Relaxed structures: Cd3Hg3Se2Te4

In Cd3Hg3Se2Te4, one Hg atom in 6 (site 1 of 3) was replaced by Al, Ag or Au. All runs used one cell of 24 atoms, in which the atoms and the lattice relaxed.

Cd3Hg3Se2Te4 (P1), relaxed in r2SCAN:
24
Lattice="-2.6185 4.5507 7.4233 2.6179 4.5501 -7.4231 -11.7838 2.276 -0.0006" pbc="T T T"
Hg -9.127 6.825 -7.375
Te -5.194 4.551 -4.665
Te -9.173 6.826 -4.579
Cd -2.514 4.551 -3.744
Hg -6.492 6.826 -3.587
Te -10.442 4.551 -0.981
Te -10.442 9.101 -0.981
Se -6.534 2.276 -0.881
Te -2.645 4.55 -0.912
Se -6.534 6.826 -0.881
Te -2.645 9.101 -0.912
Cd -7.756 4.551 -0.102
Cd -7.756 9.102 -0.102
Hg -11.745 6.826 0.048
Cd -4.022 2.275 0.054
Cd -4.022 6.826 0.054
Se -4.015 2.276 2.745
Se -4.015 6.826 2.745
Te -7.812 4.551 2.758
Te -11.791 6.826 2.845
Hg -1.485 2.275 3.609
Hg -1.485 6.825 3.609
Cd -5.132 4.551 3.679
Hg -9.11 6.827 3.837

Cd3Hg3Se2Te4 (P1), relaxed in r2SCAN+D3(BJ):
24
Lattice="-2.6002 4.526 7.376 2.5995 4.5257 -7.3761 -11.7071 2.2638 -0.0027" pbc="T T T"
Hg -9.059 6.789 -7.325
Te -5.161 4.527 -4.639
Te -9.112 6.789 -4.545
Cd -2.499 4.526 -3.716
Hg -6.445 6.789 -3.561
Te -10.374 4.526 -0.984
Te -10.375 9.052 -0.984
Se -6.492 2.264 -0.874
Te -2.624 4.526 -0.902
Se -6.493 6.79 -0.874
Te -2.624 9.052 -0.902
Cd -7.708 4.527 -0.106
Cd -7.708 9.053 -0.106
Cd -3.994 2.263 0.051
Hg -11.658 6.789 0.051
Cd -3.995 6.789 0.051
Se -3.998 2.263 2.726
Te -7.761 4.527 2.737
Se -3.998 6.789 2.726
Te -11.712 6.789 2.831
Hg -1.482 2.262 3.573
Hg -1.483 6.788 3.573
Cd -5.099 4.526 3.661
Hg -9.045 6.79 3.815

Al substituting for Hg (site 1 of 3) in Cd3Hg3Se2Te4 (P1), 1 in 6, relaxed in r2SCAN:
24
Lattice="-2.6089 4.5668 7.3823 2.6013 4.5574 -7.3793 -11.7921 2.2909 -0.023" pbc="T T T"
Te -5.207 4.549 -4.655
Te -9.198 6.844 -4.731
Se -1.41 6.841 -4.634
Cd -2.545 4.577 -3.742
Hg -6.468 6.826 -3.602
Te -10.528 4.454 -0.955
Te -2.694 4.589 -0.911
Se -6.634 6.87 -0.896
Te -2.512 9.122 -0.853
Te -10.56 9.255 -0.947
Se -6.511 2.279 -0.839
Cd -7.762 4.545 -0.08
Cd -7.809 9.167 -0.106
Al -11.765 2.297 -0.003
Cd -4.114 6.848 0.043
Cd -4.001 2.292 0.076
Hg -11.811 6.841 0.057
Se -4.036 6.875 2.724
Te -7.767 4.56 2.768
Te -11.707 6.849 2.854
Hg -1.462 2.319 3.509
Hg -1.486 6.781 3.479
Cd -5.084 4.577 3.635
Hg -9.015 6.833 3.855

Al substituting for Hg (site 1 of 3) in Cd3Hg3Se2Te4 (P1), 1 in 6, relaxed in PBEsol:
24
Lattice="-2.593 4.5237 7.3302 2.5859 4.5088 -7.3236 -11.6634 2.2673 -0.0015" pbc="T T T"
Al -9.048 6.777 -7.298
Te -5.149 4.507 -4.611
Te -9.091 6.776 -4.65
Se -1.376 6.766 -4.595
Cd -2.508 4.522 -3.721
Hg -6.401 6.767 -3.568
Te -10.404 4.43 -0.922
Te -2.67 4.536 -0.917
Se -6.548 6.796 -0.886
Te -10.435 9.137 -0.919
Se -6.444 2.251 -0.828
Te -2.499 9.029 -0.849
Cd -7.667 4.498 -0.063
Cd -7.716 9.064 -0.086
Cd -3.955 2.264 0.083
Hg -0.037 4.505 0.063
Cd -4.052 6.778 0.053
Se -3.985 6.798 2.711
Te -7.695 4.525 2.754
Te -11.596 6.792 2.83
Hg -1.44 2.302 3.522
Hg -1.467 6.727 3.512
Cd -5.037 4.524 3.616
Hg -8.942 6.774 3.841

Ag substituting for Hg (site 1 of 3) in Cd3Hg3Se2Te4 (P1), 1 in 6, relaxed in r2SCAN:
24
Lattice="-2.6138 4.5354 7.3964 2.6169 4.4857 -7.3649 -11.8035 2.2513 -0.0045" pbc="T T T"
Te -5.194 4.514 -4.624
Te -9.179 6.743 -4.648
Cd -2.51 4.497 -3.711
Hg 1.165 6.687 -3.712
Hg -6.574 6.761 -3.556
Se -6.546 2.254 -0.89
Te -10.475 4.454 -0.933
Te -2.639 4.506 -0.884
Se -6.539 6.757 -0.86
Te -2.623 9.021 -0.854
Te -10.469 9.075 -0.915
Cd -7.781 4.506 -0.099
Cd -7.774 9.012 -0.083
Hg -11.746 6.763 0.02
Cd -4.04 2.231 0.057
Cd -4.027 6.782 0.073
Se -3.982 2.27 2.748
Te -7.811 4.514 2.753
Te -11.819 6.77 2.833
Se -3.988 6.77 2.765
Cd -5.138 4.513 3.705
Hg -1.46 6.82 3.658
Hg -9.136 6.78 3.798
Ag -2.627 4.538 7.381

Ag substituting for Hg (site 1 of 3) in Cd3Hg3Se2Te4 (P1), 1 in 6, relaxed in PBEsol:
24
Lattice="-2.588 4.4836 7.3149 2.5886 4.4509 -7.2947 -11.7026 2.2329 -0.0145" pbc="T T T"
Te -5.155 4.472 -4.583
Te -9.103 6.688 -4.618
Cd -2.496 4.459 -3.687
Hg 1.147 6.642 -3.69
Hg -6.521 6.697 -3.536
Se -6.49 2.234 -0.882
Te -10.388 4.403 -0.932
Te -2.619 4.465 -0.884
Se -6.486 6.697 -0.867
Te -2.582 8.936 -0.853
Te -10.384 8.999 -0.92
Cd -7.717 4.468 -0.102
Cd -7.713 8.927 -0.091
Cd -4.005 2.208 0.048
Hg -11.655 6.701 -0.006
Cd -3.997 6.722 0.057
Se -3.945 2.246 2.714
Te -7.744 4.468 2.718
Se -3.951 6.702 2.725
Te -11.709 6.706 2.786
Hg -1.448 6.747 3.61
Cd -5.098 4.47 3.655
Hg -9.06 6.71 3.758
Ag -2.598 4.484 7.307

Au substituting for Hg (site 1 of 3) in Cd3Hg3Se2Te4 (P1), 1 in 6, relaxed in r2SCAN:
24
Lattice="-2.615 4.5244 7.3891 2.6191 4.4784 -7.3595 -11.8094 2.2454 -0.0045" pbc="T T T"
Te -9.196 6.731 -4.67
Te -5.201 4.509 -4.622
Cd -2.519 4.488 -3.712
Hg 1.157 6.692 -3.723
Hg -6.593 6.747 -3.56
Se -6.541 2.245 -0.886
Te -10.486 4.425 -0.927
Te -2.646 4.497 -0.887
Se -6.551 6.747 -0.863
Te -10.49 9.071 -0.913
Te -2.574 8.998 -0.839
Cd -7.779 4.49 -0.09
Cd -7.786 8.999 -0.082
Au -11.783 2.251 -0.008
Hg -11.765 6.746 0.023
Cd -4.033 2.217 0.055
Cd -4.034 6.773 0.066
Se -3.99 2.263 2.742
Te -7.811 4.499 2.758
Te -11.814 6.756 2.832
Se -3.997 6.756 2.756
Hg -1.469 6.795 3.644
Cd -5.138 4.503 3.706
Hg -9.127 6.765 3.799

Au substituting for Hg (site 1 of 3) in Cd3Hg3Se2Te4 (P1), 1 in 6, relaxed in PBEsol:
24
Lattice="-2.5871 4.4826 7.3151 2.5882 4.4523 -7.2961 -11.6899 2.2323 -0.0114" pbc="T T T"
Te -5.153 4.475 -4.585
Te -9.102 6.688 -4.638
Cd -2.497 4.46 -3.688
Hg 1.147 6.651 -3.695
Hg -6.521 6.698 -3.539
Se -6.477 2.231 -0.879
Te -10.385 4.39 -0.923
Te -2.618 4.466 -0.887
Se -6.486 6.699 -0.868
Te -10.388 9.011 -0.915
Te -2.552 8.933 -0.849
Cd -7.703 4.463 -0.093
Cd -7.708 8.932 -0.089
Au -11.682 2.235 -0.015
Hg -11.646 6.699 0.003
Cd -3.992 2.206 0.051
Cd -3.995 6.723 0.057
Se -3.944 2.243 2.714
Te -7.736 4.464 2.725
Se -3.951 6.704 2.722
Te -11.693 6.706 2.791
Hg -1.448 6.74 3.607
Cd -5.088 4.469 3.653
Hg -9.043 6.71 3.762

Au substituting for Hg (site 1 of 3) in Cd3Hg3Se2Te4 (P1), 1 in 6, relaxed in r2SCAN+D3(BJ):
24
Lattice="-2.5934 4.5063 7.3446 2.5983 4.4557 -7.3119 -11.7222 2.2341 -0.0067" pbc="T T T"
Te -5.164 4.489 -4.594
Te -9.127 6.697 -4.641
Cd -2.499 4.466 -3.683
Hg 1.147 6.653 -3.7
Hg -6.542 6.715 -3.533
Se -6.493 2.234 -0.882
Te -10.409 4.405 -0.925
Te -2.62 4.476 -0.876
Se -6.502 6.715 -0.853
Te -10.412 9.029 -0.91
Te -2.56 8.957 -0.832
Cd -7.722 4.468 -0.092
Cd -7.727 8.958 -0.082
Au -11.701 2.24 -0.013
Hg -11.663 6.715 0.027
Cd -4.003 2.21 0.054
Cd -4.002 6.738 0.067
Se -3.964 2.253 2.725
Te -7.753 4.479 2.738
Se -3.971 6.726 2.741
Te -11.73 6.725 2.819
Hg -1.459 6.769 3.622
Cd -5.097 4.483 3.683
Hg -9.061 6.736 3.772
